Relaxed structures: Li4H4SeSO10

A uniaxial stress strained Li4H4SeSO10 along [100]. Positive strain is tensile. Indices refer to the conventional cell of the ordered crystal (P1). The atoms and the rest of the lattice relaxed, so that the only stress is the imposed one.

Li4H4SeSO10 (P1), -1% uniaxial strain along [100], relaxed in PBEsol (VASP):
20
Lattice="0.0757 0.0196 5.5517 4.8051 0.0003 -0.0008 -0.0358 7.9682 -2.4372" pbc="T T T"
H 1.347 7.698 -2.259
H 0.168 1.449 -0.262
Se 4.323 5.633 -0.164
H 3.78 0.352 -0.105
O 1.172 5.642 0.029
O 4.624 0.704 0.292
O 3.755 7.104 0.357
Li 1.889 3.844 0.49
O 3.716 4.407 0.785
Li 1.95 7.196 0.985
Li 4.379 0.875 2.195
O 1.313 3.328 2.31
Li 4.309 3.981 2.603
O 1.377 0.973 2.873
O 2.265 7.39 2.875
O 3.377 2.318 3.082
S 1.897 2.317 3.236
H 2.624 6.609 3.376
O 3.946 5.434 3.809
O 1.506 2.628 4.629

Li4H4SeSO10 (P1), -0.5% uniaxial strain along [100], relaxed in PBEsol (VASP):
20
Lattice="0.0757 0.0186 5.5455 4.8294 -0.0005 -0.0011 -0.0372 7.9569 -2.4359" pbc="T T T"
H 1.362 7.683 -2.252
H 0.176 1.446 -0.262
Se 4.34 5.625 -0.163
H 3.808 0.352 -0.109
O 1.165 5.635 0.034
O 4.652 0.7 0.291
O 3.769 7.096 0.355
Li 1.898 3.842 0.489
O 3.728 4.401 0.785
Li 1.96 7.184 0.982
Li 4.402 0.875 2.192
O 1.314 3.323 2.306
Li 4.33 3.971 2.599
O 1.379 0.969 2.868
O 2.278 7.377 2.872
O 3.382 2.312 3.07
S 1.903 2.312 3.229
H 2.642 6.598 3.37
O 3.966 5.424 3.803
O 1.516 2.623 4.624

Li4H4SeSO10 (P1), +0.5% uniaxial strain along [100], relaxed in PBEsol (VASP):
20
Lattice="0.0774 0.0161 5.5365 4.8779 -0.0008 -0.0004 -0.0384 7.9369 -2.4355" pbc="T T T"
H 1.404 7.653 -2.237
H 0.2 1.441 -0.259
Se 4.375 5.613 -0.159
O 1.151 5.623 0.046
O 4.713 0.698 0.29
O 3.792 7.082 0.348
Li 1.915 3.84 0.488
O 3.75 4.393 0.787
Li 1.981 7.163 0.979
Li 4.446 0.874 2.19
O 1.312 3.311 2.296
Li 4.369 3.95 2.591
O 1.38 0.96 2.865
O 2.317 7.355 2.866
O 3.389 2.303 3.047
S 1.91 2.304 3.217
H 2.693 6.578 3.359
O 4.011 5.405 3.796
O 1.535 2.618 4.614
H 3.949 0.374 5.418

Li4H4SeSO10 (P1), +1% uniaxial strain along [100], relaxed in PBEsol (VASP):
20
Lattice="0.0779 0.0144 5.5315 4.9022 -0.0009 -0.0002 -0.0389 7.927 -2.4357" pbc="T T T"
H 1.424 7.638 -2.229
H 0.211 1.438 -0.258
Se 4.393 5.606 -0.158
O 1.144 5.617 0.051
O 4.742 0.697 0.29
O 3.804 7.075 0.345
Li 1.924 3.839 0.487
O 3.762 4.389 0.787
Li 1.991 7.152 0.976
Li 4.468 0.874 2.188
O 1.312 3.305 2.291
Li 4.388 3.94 2.587
O 1.382 0.955 2.863
O 2.335 7.343 2.862
O 3.392 2.298 3.035
S 1.915 2.299 3.21
H 2.718 6.567 3.353
O 4.033 5.395 3.791
O 1.544 2.615 4.609
H 3.981 0.375 5.408

Li4H4SeSO10 (P1), +1% uniaxial strain along [100], other dimensions held, relaxed in PBEsol (VASP):
20
Lattice="0.078 0.0173 5.5423 4.9022 -0.0001 -0.0002 -0.0375 7.9482 -2.4365" pbc="T T T"
H 1.434 7.658 -2.23
H 0.217 1.44 -0.257
Se 4.39 5.624 -0.154
O 1.141 5.634 0.059
O 4.749 0.701 0.292
O 3.802 7.097 0.34
Li 1.921 3.851 0.489
O 3.757 4.411 0.795
Li 1.991 7.174 0.982
Li 4.467 0.878 2.192
O 1.306 3.308 2.294
Li 4.385 3.953 2.595
O 1.379 0.96 2.876
O 2.343 7.364 2.869
O 3.389 2.306 3.036
S 1.912 2.306 3.217
H 2.726 6.588 3.359
O 4.033 5.408 3.806
O 1.545 2.628 4.615
H 3.989 0.38 5.42
